Trigonal Sn2Ta4C3Ge3 from first principles

Sn2Ta4C3Ge3 was derived from Sn2Si4C3Ge3 (P3m1; itself made from SiGe by substitution) by replacing Si by Ta.

Structure relaxed by rev-vdW-DF2 in the program VASP.

Computing times, on virtual CPUs of a shared server
Method | k-points | Work | Runs | Total CPU time
rev-vdW-DF2 (VASP) | 10×10×2 or 11×11×2 | 6 cells of 12 atoms, relaxed | 53 | 38 h
This crystal was computed as one of a series. A total includes any relaxation, mostly from another method's geometry, and further runs for band edges, spin states, other properties or references, whose cells and meshes can differ.

An atom moved by 0.8 Å as the cell relaxed, so its bonds may not be those that it was built with. A machine-learned potential finds that this structure, once disturbed, distorts and gains at least 235 meV per atom. The density of states is a broadened average over interpolated bands, and can be 20% or more from the value at the Fermi level itself. The formation energy's elemental references include diamond-cubic C.

data_Sn2Ta4C3Ge3
_symmetry_space_group_name_H-M 'P3m1'
_symmetry_Int_Tables_number 156
_cell_length_a 3.252
_cell_length_b 3.252
_cell_length_c 24.019
_cell_angle_alpha 90
_cell_angle_beta 90
_cell_angle_gamma 120
loop_
_atom_site_label
_atom_site_fract_x
_atom_site_fract_y
_atom_site_fract_z
C1 0.3333 0.6667 0.0745
C2 0.6667 0.3333 0.2077
C3 0 0 0.3271
Ta1 0 0 0.0398
Ta2 0.6667 0.3333 0.2943
Ta3 0.3333 0.6667 0.6516
Ta4 0.6667 0.3333 0.8456
Ge1 0.3333 0.6667 0.545
Ge2 0.6667 0.3333 0.738
Ge3 0 0 0.9306
Sn1 0.3333 0.6667 0.169
Sn2 0 0 0.4268

Method | Formation energy (eV/atom) | Volume per atom (Å³) | Density of states within 0.4 eV of E_F (states/eV per atom)
rev-vdW-DF2 | 0.486 | 18.34 | 0.58

It has no band gap in rev-vdW-DF2, and the states at the Fermi level are mainly Ta d.

In rev-vdW-DF2 it is unstable against its elements.